Relaxed structures: SnSi4Ge11

Biaxial strain was applied to SnSi4Ge11 in the (010) plane. Positive strain is tensile. Indices refer to the conventional cell of the ordered crystal (Pm). The atoms and the rest of the lattice relaxed, so that the only stress is the imposed one.

SnSi4Ge11 (Pm), relaxed in PBE (CP2K):
{"group": "Pm", "cell": {"a": 7.022, "b": 4.061, "c": 13.325, "beta": 90.1}, "sites": [["Ge", "1a", 0.3359, 0, 0.3449], ["Ge", "1a", 0.3511, 0, 0.1559], ["Ge", "1a", 0.6652, 0, 0.6603], ["Ge", "1a", 0.9979, 0, 0.5928], ["Ge", "1a", 0.999, 0, 0.4054], ["Ge", "1b", 0.1649, 0.5, 0.8429], ["Ge", "1b", 0.1667, 0.5, 0.6548], ["Ge", "1b", 0.5005, 0.5, 0.5952], ["Ge", "1b", 0.5006, 0.5, 0.4093], ["Ge", "1b", 0.5073, 0.5, 0.909], ["Ge", "1b", 0.83, 0.5, 0.343], ["Si", "1a", 0.6698, 0, 0.845], ["Si", "1a", 0.9946, 0, 0.8965], ["Si", "1b", 0.5063, 0.5, 0.0941], ["Si", "1b", 0.8151, 0.5, 0.1601], ["Sn", "1a", 0.9952, 0, 0.0909]]}

SnSi4Ge11 (Pm), -1% biaxial strain in the (010) plane, relaxed in r2SCAN (VASP):
{"group": "Pm", "cell": {"a": 6.849, "b": 4.02, "c": 13.007, "beta": 90.08}, "sites": [["Ge", "1a", 0.3371, 0, 0.3452], ["Ge", "1a", 0.3519, 0, 0.1561], ["Ge", "1a", 0.6634, 0, 0.6591], ["Ge", "1a", 0.9981, 0, 0.5932], ["Ge", "1a", 0.9993, 0, 0.4057], ["Ge", "1b", 0.165, 0.5, 0.8428], ["Ge", "1b", 0.1653, 0.5, 0.6544], ["Ge", "1b", 0.5, 0.5, 0.409], ["Ge", "1b", 0.5004, 0.5, 0.595], ["Ge", "1b", 0.5067, 0.5, 0.9085], ["Ge", "1b", 0.832, 0.5, 0.3443], ["Si", "1a", 0.6673, 0, 0.8446], ["Si", "1a", 0.9963, 0, 0.896], ["Si", "1b", 0.5044, 0.5, 0.0942], ["Si", "1b", 0.8174, 0.5, 0.1607], ["Sn", "1a", 0.9955, 0, 0.0912]]}

SnSi4Ge11 (Pm), -1% biaxial strain in the (010) plane, relaxed in PBEsol (GPAW):
{"group": "Pm", "cell": {"a": 6.858, "b": 4.032, "c": 13.013, "beta": 90.05}, "sites": [["Ge", "1a", 0.3377, 0, 0.3451], ["Ge", "1a", 0.3516, 0, 0.1558], ["Ge", "1a", 0.6631, 0, 0.6592], ["Ge", "1a", 0.9981, 0, 0.5933], ["Ge", "1a", 0.9994, 0, 0.4056], ["Ge", "1b", 0.1647, 0.5, 0.6546], ["Ge", "1b", 0.1649, 0.5, 0.8432], ["Ge", "1b", 0.5001, 0.5, 0.4089], ["Ge", "1b", 0.5005, 0.5, 0.5953], ["Ge", "1b", 0.5068, 0.5, 0.9084], ["Ge", "1b", 0.8326, 0.5, 0.3442], ["Si", "1a", 0.6672, 0, 0.845], ["Si", "1a", 0.9962, 0, 0.8961], ["Si", "1b", 0.5042, 0.5, 0.0941], ["Si", "1b", 0.8178, 0.5, 0.1602], ["Sn", "1a", 0.9952, 0, 0.091]]}

SnSi4Ge11 (Pm), -1% biaxial strain in the (010) plane, relaxed in PBE (CP2K):
{"group": "Pm", "cell": {"a": 6.952, "b": 4.082, "c": 13.191, "beta": 90.09}, "sites": [["Ge", "1a", 0.3374, 0, 0.3451], ["Ge", "1a", 0.3529, 0, 0.1556], ["Ge", "1a", 0.6637, 0, 0.66], ["Ge", "1a", 0.9981, 0, 0.593], ["Ge", "1a", 0.9987, 0, 0.4052], ["Ge", "1b", 0.1635, 0.5, 0.8432], ["Ge", "1b", 0.1652, 0.5, 0.6546], ["Ge", "1b", 0.5002, 0.5, 0.4092], ["Ge", "1b", 0.5008, 0.5, 0.5955], ["Ge", "1b", 0.507, 0.5, 0.9087], ["Ge", "1b", 0.8316, 0.5, 0.3433], ["Si", "1a", 0.6681, 0, 0.8453], ["Si", "1a", 0.9947, 0, 0.8962], ["Si", "1b", 0.5061, 0.5, 0.0941], ["Si", "1b", 0.817, 0.5, 0.1598], ["Sn", "1a", 0.9952, 0, 0.0912]]}

SnSi4Ge11 (Pm), +1% biaxial strain in the (010) plane, relaxed in r2SCAN (VASP):
{"group": "Pm", "cell": {"a": 6.987, "b": 3.986, "c": 13.27, "beta": 90.08}, "sites": [["Ge", "1a", 0.3345, 0, 0.3449], ["Ge", "1a", 0.3488, 0, 0.1566], ["Ge", "1a", 0.6668, 0, 0.6595], ["Ge", "1a", 0.9988, 0, 0.5926], ["Ge", "1a", 0.9989, 0, 0.4059], ["Ge", "1b", 0.1667, 0.5, 0.8423], ["Ge", "1b", 0.1685, 0.5, 0.6548], ["Ge", "1b", 0.5, 0.5, 0.4095], ["Ge", "1b", 0.5009, 0.5, 0.5947], ["Ge", "1b", 0.5065, 0.5, 0.9089], ["Ge", "1b", 0.8288, 0.5, 0.3436], ["Si", "1a", 0.6699, 0, 0.8441], ["Si", "1a", 0.9959, 0, 0.8967], ["Si", "1b", 0.5048, 0.5, 0.0941], ["Si", "1b", 0.8146, 0.5, 0.1609], ["Sn", "1a", 0.9958, 0, 0.0908]]}

SnSi4Ge11 (Pm), +1% biaxial strain in the (010) plane, relaxed in PBEsol (GPAW):
{"group": "Pm", "cell": {"a": 6.997, "b": 3.988, "c": 13.276, "beta": 90.05}, "sites": [["Ge", "1a", 0.3344, 0, 0.3448], ["Ge", "1a", 0.3484, 0, 0.1566], ["Ge", "1a", 0.6667, 0, 0.6598], ["Ge", "1a", 0.9982, 0, 0.5927], ["Ge", "1a", 0.9994, 0, 0.406], ["Ge", "1b", 0.1673, 0.5, 0.8426], ["Ge", "1b", 0.168, 0.5, 0.6551], ["Ge", "1b", 0.5003, 0.5, 0.5947], ["Ge", "1b", 0.5004, 0.5, 0.4094], ["Ge", "1b", 0.5064, 0.5, 0.9089], ["Ge", "1b", 0.829, 0.5, 0.3434], ["Si", "1a", 0.6701, 0, 0.8445], ["Si", "1a", 0.9955, 0, 0.8968], ["Si", "1b", 0.5051, 0.5, 0.0938], ["Si", "1b", 0.8145, 0.5, 0.1606], ["Sn", "1a", 0.9961, 0, 0.0905]]}

SnSi4Ge11 (Pm), +1% biaxial strain in the (010) plane, relaxed in PBE (CP2K):
{"group": "Pm", "cell": {"a": 7.092, "b": 4.045, "c": 13.458, "beta": 90.09}, "sites": [["Ge", "1a", 0.3347, 0, 0.3448], ["Ge", "1a", 0.3496, 0, 0.156], ["Ge", "1a", 0.6667, 0, 0.6604], ["Ge", "1a", 0.9981, 0, 0.5926], ["Ge", "1a", 0.9989, 0, 0.4055], ["Ge", "1b", 0.1659, 0.5, 0.8427], ["Ge", "1b", 0.168, 0.5, 0.655], ["Ge", "1b", 0.5005, 0.5, 0.4096], ["Ge", "1b", 0.5006, 0.5, 0.595], ["Ge", "1b", 0.5076, 0.5, 0.9091], ["Ge", "1b", 0.8285, 0.5, 0.3427], ["Si", "1a", 0.6712, 0, 0.8448], ["Si", "1a", 0.9946, 0, 0.8968], ["Si", "1b", 0.5064, 0.5, 0.0941], ["Si", "1b", 0.8136, 0.5, 0.1603], ["Sn", "1a", 0.9951, 0, 0.0907]]}

SnSi4Ge11 (Pm), +2% biaxial strain in the (010) plane, relaxed in r2SCAN (VASP):
{"group": "Pm", "cell": {"a": 7.057, "b": 3.972, "c": 13.401, "beta": 90.08}, "sites": [["Ge", "1a", 0.3337, 0, 0.3446], ["Ge", "1a", 0.3473, 0, 0.1566], ["Ge", "1a", 0.6678, 0, 0.6597], ["Ge", "1a", 0.9986, 0, 0.5924], ["Ge", "1a", 0.9992, 0, 0.4059], ["Ge", "1b", 0.1678, 0.5, 0.8423], ["Ge", "1b", 0.1692, 0.5, 0.6552], ["Ge", "1b", 0.5004, 0.5, 0.4096], ["Ge", "1b", 0.5004, 0.5, 0.5946], ["Ge", "1b", 0.507, 0.5, 0.909], ["Ge", "1b", 0.8279, 0.5, 0.3433], ["Si", "1a", 0.6713, 0, 0.844], ["Si", "1a", 0.9959, 0, 0.897], ["Si", "1b", 0.505, 0.5, 0.0941], ["Si", "1b", 0.8131, 0.5, 0.1611], ["Sn", "1a", 0.9955, 0, 0.0906]]}

SnSi4Ge11 (Pm), +2% biaxial strain in the (010) plane, relaxed in PBEsol (GPAW):
{"group": "Pm", "cell": {"a": 7.066, "b": 3.967, "c": 13.407, "beta": 90.05}, "sites": [["Ge", "1a", 0.3333, 0, 0.3444], ["Ge", "1a", 0.347, 0, 0.1567], ["Ge", "1a", 0.6681, 0, 0.6599], ["Ge", "1a", 0.9981, 0, 0.5925], ["Ge", "1a", 0.9999, 0, 0.4062], ["Ge", "1b", 0.1683, 0.5, 0.8424], ["Ge", "1b", 0.1692, 0.5, 0.6554], ["Ge", "1b", 0.5, 0.5, 0.5946], ["Ge", "1b", 0.5007, 0.5, 0.4098], ["Ge", "1b", 0.5067, 0.5, 0.909], ["Ge", "1b", 0.8273, 0.5, 0.3432], ["Si", "1a", 0.6716, 0, 0.8442], ["Si", "1a", 0.9952, 0, 0.897], ["Si", "1b", 0.5056, 0.5, 0.0935], ["Si", "1b", 0.8127, 0.5, 0.161], ["Sn", "1a", 0.9964, 0, 0.0902]]}

SnSi4Ge11 (Pm), +2% biaxial strain in the (010) plane, relaxed in PBE (CP2K):
{"group": "Pm", "cell": {"a": 7.162, "b": 4.028, "c": 13.591, "beta": 90.09}, "sites": [["Ge", "1a", 0.3336, 0, 0.3445], ["Ge", "1a", 0.3484, 0, 0.1561], ["Ge", "1a", 0.6679, 0, 0.6606], ["Ge", "1a", 0.998, 0, 0.5923], ["Ge", "1a", 0.9991, 0, 0.4058], ["Ge", "1b", 0.1666, 0.5, 0.8426], ["Ge", "1b", 0.1691, 0.5, 0.6551], ["Ge", "1b", 0.5005, 0.5, 0.595], ["Ge", "1b", 0.5007, 0.5, 0.4099], ["Ge", "1b", 0.5079, 0.5, 0.9092], ["Ge", "1b", 0.8269, 0.5, 0.3423], ["Si", "1a", 0.6726, 0, 0.8447], ["Si", "1a", 0.9944, 0, 0.897], ["Si", "1b", 0.5068, 0.5, 0.0939], ["Si", "1b", 0.8121, 0.5, 0.1605], ["Sn", "1a", 0.9953, 0, 0.0904]]}

SnSi4Ge11 (Pm), +2% biaxial strain in the (010) plane, other dimensions held, relaxed in r2SCAN (VASP):
{"group": "Pm", "cell": {"a": 7.057, "b": 4.002, "c": 13.401, "beta": 90.08}, "sites": [["Ge", "1a", 0.3345, 0, 0.3447], ["Ge", "1a", 0.348, 0, 0.1565], ["Ge", "1a", 0.6671, 0, 0.6596], ["Ge", "1a", 0.9986, 0, 0.5925], ["Ge", "1a", 0.9992, 0, 0.4058], ["Ge", "1b", 0.167, 0.5, 0.8424], ["Ge", "1b", 0.1685, 0.5, 0.655], ["Ge", "1b", 0.5004, 0.5, 0.5947], ["Ge", "1b", 0.5004, 0.5, 0.4095], ["Ge", "1b", 0.507, 0.5, 0.909], ["Ge", "1b", 0.8286, 0.5, 0.3434], ["Si", "1a", 0.6707, 0, 0.8441], ["Si", "1a", 0.9958, 0, 0.897], ["Si", "1b", 0.505, 0.5, 0.0942], ["Si", "1b", 0.8139, 0.5, 0.1609], ["Sn", "1a", 0.9954, 0, 0.0909]]}

SnSi4Ge11 (Pm), +2% biaxial strain in the (010) plane, other dimensions held, relaxed in PBEsol (GPAW):
{"group": "Pm", "cell": {"a": 7.066, "b": 4.007, "c": 13.407, "beta": 90.05}, "sites": [["Ge", "1a", 0.3342, 0, 0.3447], ["Ge", "1a", 0.3479, 0, 0.1565], ["Ge", "1a", 0.6672, 0, 0.6597], ["Ge", "1a", 0.9983, 0, 0.5926], ["Ge", "1a", 0.9994, 0, 0.4059], ["Ge", "1b", 0.1674, 0.5, 0.8425], ["Ge", "1b", 0.1684, 0.5, 0.6552], ["Ge", "1b", 0.5003, 0.5, 0.5946], ["Ge", "1b", 0.5005, 0.5, 0.4094], ["Ge", "1b", 0.5067, 0.5, 0.909], ["Ge", "1b", 0.8285, 0.5, 0.3433], ["Si", "1a", 0.6707, 0, 0.8443], ["Si", "1a", 0.9954, 0, 0.8971], ["Si", "1b", 0.5054, 0.5, 0.0939], ["Si", "1b", 0.814, 0.5, 0.1606], ["Sn", "1a", 0.9958, 0, 0.0906]]}

SnSi4Ge11 (Pm), +2% biaxial strain in the (010) plane, other dimensions held, relaxed in PBE (CP2K):
{"group": "Pm", "cell": {"a": 7.162, "b": 4.061, "c": 13.591, "beta": 90.09}, "sites": [["Ge", "1a", 0.3343, 0, 0.3447], ["Ge", "1a", 0.3491, 0, 0.156], ["Ge", "1a", 0.6672, 0, 0.6605], ["Ge", "1a", 0.9982, 0, 0.5925], ["Ge", "1a", 0.9988, 0, 0.4056], ["Ge", "1b", 0.1659, 0.5, 0.8426], ["Ge", "1b", 0.1685, 0.5, 0.6549], ["Ge", "1b", 0.5006, 0.5, 0.4098], ["Ge", "1b", 0.5007, 0.5, 0.5951], ["Ge", "1b", 0.5078, 0.5, 0.9092], ["Ge", "1b", 0.8277, 0.5, 0.3424], ["Si", "1a", 0.672, 0, 0.8448], ["Si", "1a", 0.9944, 0, 0.897], ["Si", "1b", 0.5067, 0.5, 0.0941], ["Si", "1b", 0.813, 0.5, 0.1602], ["Sn", "1a", 0.995, 0, 0.0907]]}
